Relaxed structures: CaAgAsO4

In CaAgAsO4, every Ca atom was replaced by Mg, Sr or Ba. Each began in the structure of CaAgAsO4, and the atoms and the lattice relaxed within its symmetry.

CaAgAsO4 (Cmcm), relaxed in r2SCAN (our DFT code):
{"group": "Cmcm", "cell": {"a": 5.834, "b": 9.413, "c": 7.067}, "sites": [["Ag", "4c", 0, 0.3138, 0.75], ["As", "4c", 0, 0.3469, 0.25], ["Ca", "4a", 0, 0, 0], ["O", "8f", 0, 0.2415, 0.0581], ["O", "8g", 0.2337, 0.4564, 0.25]]}

CaAgAsO4 (Cmcm), relaxed in PBEsol (our DFT code):
{"group": "Cmcm", "cell": {"a": 5.833, "b": 9.391, "c": 6.995}, "sites": [["Ag", "4c", 0, 0.3131, 0.75], ["As", "4c", 0, 0.3482, 0.25], ["Ca", "4a", 0, 0, 0], ["O", "8f", 0, 0.2416, 0.0549], ["O", "8g", 0.2341, 0.4594, 0.25]]}

CaAgAsO4 (Cmcm), relaxed in N12 (VASP):
{"group": "Cmcm", "cell": {"a": 5.837, "b": 9.377, "c": 7.01}, "sites": [["Ag", "4c", 0, 0.3146, 0.75], ["As", "4c", 0, 0.3469, 0.25], ["Ca", "4a", 0, 0, 0], ["O", "8f", 0, 0.241, 0.0569], ["O", "8g", 0.2335, 0.4569, 0.25]]}

CaAgAsO4 (Cmcm), relaxed in r2SCAN+D3(BJ)-ATM (our DFT code):
{"group": "Cmcm", "cell": {"a": 5.811, "b": 9.386, "c": 7.049}, "sites": [["Ag", "4c", 0, 0.3135, 0.75], ["As", "4c", 0, 0.3471, 0.25], ["Ca", "4a", 0, 0, 0], ["O", "8f", 0, 0.2415, 0.0578], ["O", "8g", 0.2341, 0.457, 0.25]]}

CaAgAsO4 (Cmcm), relaxed in vdW-DF-cx (SIESTA):
{"group": "Cmcm", "cell": {"a": 5.79, "b": 9.464, "c": 7.121}, "sites": [["Ag", "4c", 0, 0.3147, 0.75], ["As", "4c", 0, 0.3467, 0.25], ["Ca", "4a", 0, 0, 0], ["O", "8f", 0, 0.2396, 0.0543], ["O", "8g", 0.2385, 0.4614, 0.25]]}

MgAgAsO4 (Cmcm), relaxed in PBEsol (our DFT code):
{"group": "Cmcm", "cell": {"a": 5.51, "b": 8.999, "c": 6.754}, "sites": [["Ag", "4c", 0, 0.3224, 0.75], ["As", "4c", 0, 0.3348, 0.25], ["Mg", "4a", 0, 0, 0], ["O", "8f", 0, 0.221, 0.0513], ["O", "8g", 0.2472, 0.4535, 0.25]]}

MgAgAsO4 (Cmcm), relaxed in N12 (VASP):
{"group": "Cmcm", "cell": {"a": 5.522, "b": 8.919, "c": 6.755}, "sites": [["Ag", "4c", 0, 0.322, 0.75], ["As", "4c", 0, 0.3335, 0.25], ["Mg", "4a", 0, 0, 0], ["O", "8f", 0, 0.2189, 0.0536], ["O", "8g", 0.2462, 0.4515, 0.25]]}

MgAgAsO4 (Cmcm), relaxed in r2SCAN+D3(BJ)-ATM (our DFT code):
{"group": "Cmcm", "cell": {"a": 5.499, "b": 8.973, "c": 6.77}, "sites": [["Ag", "4c", 0, 0.3228, 0.75], ["As", "4c", 0, 0.3335, 0.25], ["Mg", "4a", 0, 0, 0], ["O", "8f", 0, 0.2195, 0.0541], ["O", "8g", 0.247, 0.4506, 0.25]]}

MgAgAsO4 (Cmcm), relaxed in vdW-DF-cx (SIESTA):
{"group": "Cmcm", "cell": {"a": 5.485, "b": 9.142, "c": 6.828}, "sites": [["Ag", "4c", 0, 0.3228, 0.75], ["As", "4c", 0, 0.3341, 0.25], ["Mg", "4a", 0, 0, 0], ["O", "8f", 0, 0.2203, 0.0498], ["O", "8g", 0.2492, 0.0442, 0.75]]}

SrAgAsO4 (Cmcm), relaxed in r2SCAN (our DFT code):
{"group": "Cmcm", "cell": {"a": 6.1, "b": 9.676, "c": 7.206}, "sites": [["Ag", "4c", 0, 0.3146, 0.75], ["As", "4c", 0, 0.353, 0.25], ["O", "8f", 0, 0.2521, 0.0593], ["O", "8g", 0.2231, 0.459, 0.25], ["Sr", "4a", 0, 0, 0]]}

SrAgAsO4 (Cmcm), relaxed in PBEsol (our DFT code):
{"group": "Cmcm", "cell": {"a": 6.11, "b": 9.651, "c": 7.108}, "sites": [["Ag", "4c", 0, 0.3143, 0.75], ["As", "4c", 0, 0.3541, 0.25], ["O", "8f", 0, 0.2516, 0.0558], ["O", "8g", 0.2234, 0.4615, 0.25], ["Sr", "4a", 0, 0, 0]]}

SrAgAsO4 (Cmcm), relaxed in N12 (VASP):
{"group": "Cmcm", "cell": {"a": 6.103, "b": 9.657, "c": 7.15}, "sites": [["Ag", "4c", 0, 0.3169, 0.75], ["As", "4c", 0, 0.3526, 0.25], ["O", "8f", 0, 0.2514, 0.0581], ["O", "8g", 0.2231, 0.4588, 0.25], ["Sr", "4a", 0, 0, 0]]}

SrAgAsO4 (Cmcm), relaxed in r2SCAN+D3(BJ)-ATM (our DFT code):
{"group": "Cmcm", "cell": {"a": 6.079, "b": 9.644, "c": 7.188}, "sites": [["Ag", "4c", 0, 0.3141, 0.75], ["As", "4c", 0, 0.3533, 0.25], ["O", "8f", 0, 0.2522, 0.059], ["O", "8g", 0.2234, 0.4597, 0.25], ["Sr", "4a", 0, 0, 0]]}

SrAgAsO4 (Cmcm), relaxed in vdW-DF-cx (SIESTA):
{"group": "Cmcm", "cell": {"a": 6.062, "b": 9.695, "c": 7.277}, "sites": [["Ag", "4c", 0, 0.3161, 0.75], ["As", "4c", 0, 0.3535, 0.25], ["O", "8f", 0, 0.2506, 0.0558], ["O", "8g", 0.2275, 0.4649, 0.25], ["Sr", "4a", 0, 0, 0]]}

BaAgAsO4 (Cmcm), relaxed in PBEsol (our DFT code):
{"group": "Cmcm", "cell": {"a": 6.512, "b": 9.932, "c": 7.144}, "sites": [["Ag", "4c", 0, 0.3191, 0.75], ["As", "4c", 0, 0.3601, 0.25], ["Ba", "4a", 0, 0, 0], ["O", "8f", 0, 0.2601, 0.0558], ["O", "8g", 0.2096, 0.4637, 0.25]]}

BaAgAsO4 (Cmcm), relaxed in N12 (VASP):
{"group": "Cmcm", "cell": {"a": 6.477, "b": 9.951, "c": 7.228}, "sites": [["Ag", "4c", 0, 0.3226, 0.75], ["As", "4c", 0, 0.3579, 0.25], ["Ba", "4a", 0, 0, 0], ["O", "8f", 0, 0.26, 0.0586], ["O", "8g", 0.21, 0.4607, 0.25]]}

BaAgAsO4 (Cmcm), relaxed in r2SCAN+D3(BJ)-ATM (our DFT code):
{"group": "Cmcm", "cell": {"a": 6.484, "b": 9.945, "c": 7.241}, "sites": [["Ag", "4c", 0, 0.3192, 0.75], ["As", "4c", 0, 0.3594, 0.25], ["Ba", "4a", 0, 0, 0], ["O", "8f", 0, 0.2614, 0.0591], ["O", "8g", 0.2091, 0.4622, 0.25]]}

BaAgAsO4 (Cmcm), relaxed in vdW-DF-cx (SIESTA):
{"group": "Cmcm", "cell": {"a": 6.436, "b": 9.97, "c": 7.351}, "sites": [["Ag", "4c", 0, 0.3212, 0.75], ["As", "4c", 0, 0.3595, 0.25], ["Ba", "4a", 0, 0, 0], ["O", "8f", 0, 0.2594, 0.0564], ["O", "8g", 0.2138, 0.4675, 0.25]]}

SrAgAsO4 (Cmcm), held on the lattice of CaAgAsO4, relaxed in r2SCAN (our DFT code):
{"group": "Cmcm", "cell": {"a": 5.834, "b": 9.413, "c": 7.067}, "sites": [["Ag", "4c", 0, 0.3099, 0.75], ["As", "4c", 0, 0.3545, 0.25], ["O", "8f", 0, 0.2524, 0.0567], ["O", "8g", 0.2269, 0.465, 0.25], ["Sr", "4a", 0, 0, 0]]}

SrAgAsO4 (Cmcm), held on the lattice of CaAgAsO4, relaxed in PBEsol (our DFT code):
{"group": "Cmcm", "cell": {"a": 5.833, "b": 9.391, "c": 6.995}, "sites": [["Ag", "4c", 0, 0.3098, 0.75], ["As", "4c", 0, 0.355, 0.25], ["O", "8f", 0, 0.2516, 0.0537], ["O", "8g", 0.2271, 0.4675, 0.25], ["Sr", "4a", 0, 0, 0]]}

SrAgAsO4 (Cmcm), held on the lattice of CaAgAsO4, relaxed in N12 (VASP):
{"group": "Cmcm", "cell": {"a": 5.837, "b": 9.377, "c": 7.011}, "sites": [["Ag", "4c", 0, 0.3116, 0.75], ["As", "4c", 0, 0.3541, 0.25], ["O", "8f", 0, 0.2517, 0.0554], ["O", "8g", 0.2269, 0.4649, 0.25], ["Sr", "4a", 0, 0, 0]]}

SrAgAsO4 (Cmcm), held on the lattice of CaAgAsO4, relaxed in r2SCAN+D3(BJ)-ATM (our DFT code):
{"group": "Cmcm", "cell": {"a": 5.811, "b": 9.386, "c": 7.049}, "sites": [["Ag", "4c", 0, 0.3093, 0.75], ["As", "4c", 0, 0.3547, 0.25], ["O", "8f", 0, 0.2524, 0.0564], ["O", "8g", 0.2271, 0.4657, 0.25], ["Sr", "4a", 0, 0, 0]]}

SrAgAsO4 (Cmcm), held on the lattice of CaAgAsO4, relaxed in vdW-DF-cx (SIESTA):
{"group": "Cmcm", "cell": {"a": 5.791, "b": 9.465, "c": 7.121}, "sites": [["Ag", "4c", 0, 0.31, 0.75], ["As", "4c", 0, 0.3545, 0.25], ["O", "8f", 0, 0.2503, 0.0535], ["O", "8g", 0.2299, 0.4707, 0.25], ["Sr", "4a", 0, 0, 0]]}
